Relaxed structures: AlAs

One point defect at a time was put into AlAs: Al vacancy; Al interstitial. The perfect cell has 48 atoms. Its lattice was held, and the atoms relaxed.

A neutral Al vacancy in AlAs (P63mc), 48-atom cell, relaxed in LDA (VASP):
{"group": "R3", "cell": {"a": 13.793, "c": 19.643}, "sites": [["Al", "3a", 0, 0, 0.4998], ["Al", "3a", 0, 0, 0.8327], ["Al", "9b", 0.0002, 0.1657, 0.3287], ["Al", "9b", 0.001, 0.667, 0.6666], ["Al", "9b", 0.0064, 0.5022, 0.8327], ["Al", "9b", 0.1604, 0.0003, 0.0018], ["Al", "9b", 0.1656, 0.4989, 0.3332], ["Al", "9b", 0.1662, 0.3334, 0.4997], ["Al", "9b", 0.1697, 0.3404, 0.8344], ["As", "3a", 0, 0, 0.0572], ["As", "3a", 0, 0, 0.3753], ["As", "3a", 0, 0, 0.7078], ["As", "9b", 0.0002, 0.1486, 0.2039], ["As", "9b", 0.0003, 0.499, 0.7071], ["As", "9b", 0.0007, 0.6669, 0.2082], ["As", "9b", 0.0015, 0.5007, 0.0411], ["As", "9b", 0.0019, 0.1685, 0.8761], ["As", "9b", 0.166, 0.4972, 0.2083], ["As", "9b", 0.1667, 0.3343, 0.7091]]}

A neutral Al interstitial in AlAs (P63mc), 48-atom cell, relaxed in LDA (VASP):
{"group": "R3", "cell": {"a": 13.793, "c": 19.643}, "sites": [["Al", "3a", 0, 0, 0.1022], ["Al", "9b", 0.0001, 0.173, 0.1697], ["Al", "9b", 0.0001, 0.8294, 0.9992], ["Al", "9b", 0.0001, 0.8337, 0.6661], ["Al", "9b", 0.0003, 0.6655, 0.1668], ["Al", "9b", 0.0008, 0.1652, 0.4987], ["Al", "9b", 0.0065, 0.3345, 0.3321], ["Al", "9b", 0.1659, 0.0009, 0.8335], ["Al", "9b", 0.1661, 0.6669, 0.9993], ["As", "9b", 0.0002, 0.1659, 0.3739], ["As", "9b", 0.0009, 0.8338, 0.8752], ["As", "9b", 0.0009, 0.3393, 0.2084], ["As", "9b", 0.0021, 0.6683, 0.3756], ["As", "9b", 0.1628, 0.4961, 0.7081], ["As", "9b", 0.1652, 0.0002, 0.7088], ["As", "9b", 0.1654, 0.6668, 0.8743], ["As", "9b", 0.1667, 0.1659, 0.5414]]}
